Relaxed structures: Sn

In pure Sn, every Sn atom was replaced by C or Ge. Each began in the structure of Sn, and the atoms and the lattice relaxed within its symmetry.

C (Fd-3m), relaxed in PBEsol+SOC (VASP):
{"group": "Fd-3m", "origin": 2, "cell": {"a": 3.557}, "sites": [["C", "8a", 0.125, 0.125, 0.125]]}

C (Fd-3m), relaxed in LAK (VASP):
{"group": "Fd-3m", "origin": 2, "cell": {"a": 3.577}, "sites": [["C", "8a", 0.125, 0.125, 0.125]]}
